Computed properties of KRhSe2 (R3m)

The starting structure is a calculated one from the Alexandria database (agm003086660).

How was it computed?
We optimised the atoms and lattice with plane-wave r2SCAN in VASP, keeping the symmetry. We then ran G0W0@r2SCAN (VASP) on the result.

Computing times, on virtual CPUs of a shared AMD EPYC server
Method | k-points | One run
r2SCAN (VASP) | 12×12×12 | not given
rSCAN (GPAW) | 12×12×12 | 23 min on 2 CPUs
TASK (VASP) | 12×12×12 | not given
r2SCANh (VASP) | 7×7×7 | not given
HSE06 (VASP) | 7×7×7 | not given
G0W0@r2SCAN (VASP) | 6×6×6 | not given
PBEsol+DMFT (w2dynamics) | 10×10×10 | not given
One run is the wall time to compute the 4-atom cell from scratch, at fixed geometry with those k-points, plus any analysis of its bands, orbitals and charges, which differs between methods. DMFT's k-points and times are for primitive cells, which can have fewer atoms, and one run covers its bands and all the iterations of its loop.

The G0W0@r2SCAN k-mesh misses a band edge, which was reached by a step of 0.44 eV along the r2SCAN bands. For the thermal conductivity, force constants were fitted to randomly displaced supercells, with k-meshes of their own, for the phonons' Boltzmann equation with three-phonon, four-phonon and isotope scattering. The crystal is perfect, ordered and at its 0 K volume, and conduction and scattering by electrons are left out. With r2SCAN or PBEsol, half of about 90 measured crystals came within a fifth and nine in ten within a factor of 2, not counting the softest and most anharmonic, for which no value is given. Where no program gave Born charges under r2SCAN, PBEsol's were used, which in eleven tests changed a value by up to 4%. A learned potential lacks long-range dipole forces, and is typically 10 to 25% from DFT.

What does the calculation predict?
Band gap (eV): r2SCAN gives 1.03, G0W0@r2SCAN gives 1.48
Formation energy (eV/atom): r2SCAN gives −0.866
Volume per atom (Å³): r2SCAN gives 23.03
Mean lattice thermal conductivity at 300 K (W/(m K)): r2SCAN gives 6.30

In r2SCAN the gap is indirect; the valence edge is mainly Rh d and Se p; the conduction edge is mainly Rh d. Dynamical mean-field theory (PBEsol+DMFT in w2dynamics; U = 4.5 eV and J = 0.67 eV on Rh d; a static U of 3 eV on Se p) describes the paramagnet at 600 K. Such results depend on U and J, and a gap is typically 0.6 eV off. The paramagnet is an insulator, whose states are 43% Rh d just below the gap and 45% just above. It has a gap of about 1.2 eV and no large unscreened d moment.

What is known of its stability?
At 0 K, r2SCAN finds no imaginary vibration at the zone centre.

Where are the atoms?
The crystal is trigonal, R3m (No. 160, hexagonal axes), with a = 3.840 Å, c = 21.640 Å. Its sites are K 3a (0, 0, 0.0003); Se 3a (0, 0, 0.5585), 3a (0, 0, 0.7787); Rh 3a (0, 0, 0.1689).